Crystal record: Ni2Pd2Si (Cmmm)

This crystal was derived from Pd4Si (Cmmm) by making a 1 + 1 superlattice of Pd and Ni (001) planes.

VASP relaxed the cell in r2SCAN, with PBE PAW potentials (Si, Ni, Pd), a 450 eV cutoff, Gaussian smearing of 0.1 eV. That geometry also served for RPA@r2SCAN (VASP). A copy was also relaxed with PBEsol (VASP).

Computing times, on virtual CPUs of a shared Intel Xeon server
Method | k-points | One run
r2SCAN (VASP) | 10×10×10 | 3.3 min on 2 CPUs
PBEsol (VASP) | 10×10×10 | 88 s on 1 CPU
LAK (VASP) | 10×10×10 | 5.9 min on 2 CPUs
RPA@r2SCAN (VASP) | n/a | 1.9 h on 16 CPUs
One run is the wall time to compute the 5-atom cell from scratch, at fixed geometry with those k-points, plus any analysis of its bands, orbitals and charges, which differs between methods. The RPA's time for a cell covers about twenty starts of its program, on the primitive cell and several k-meshes, which count as one run.

The properties listed below are for a state with no moment on Ni. The RPA's numerical error is about 5 meV per atom in a crystal with a clear gap and 15 in one without, or at times three times that, so it doesn't resolve smaller differences. Its formation energies count from magnetic elements whose own energies can be 0.1 to 0.2 eV per atom off. Optical values are for the mean permittivity over polarisations, from direct transitions, broadened by 0.1 eV or more, and lack excitons, local fields and phonons. They have a k-mesh of their own (18×18×18), which can leave them a few per cent off. Free electrons have Gaussian fillings of 0.2 eV here, and an assumed damping of 0.1 eV. In tests on known metals, the reflectance of orange or red light was typically 5 points off, but up to 30 in coloured ones such as copper and gold.

The crystal is orthorhombic (Cmmm). Its primitive cell in JSON:
{"lattice_angstrom": [[0.0, 0.0, -3.9059], [1.3316, -3.2802, 0.0], [-5.1376, -0.1753, 0.0]], "species": ["Si", "Ni", "Ni", "Pd", "Pd"], "fractional": [[0.0, 0.0, 0.0], [0.0, 0.6514, 0.3029], [0.0, 0.3486, 0.6971], [0.5, 0.8557, 0.7114], [0.5, 0.1443, 0.2886]]}

Property | r2SCAN | PBEsol | RPA@r2SCAN
Formation energy (eV/atom) | −0.260 | −0.303 | −0.218
Volume per atom (Å³) | 13.35 | 13.12 | n/a
Reflectance at 589 nm (%) | 57.6 | 57.8 | n/a
Refractive index at 589 nm | 2.54 | 2.50 | n/a

It has no band gap in r2SCAN, and the states at the Fermi level are mainly Ni d and Pd d.

At 0 K, the machine-learned potential PET-OMat-S finds no imaginary vibration in a supercell of 40 atoms.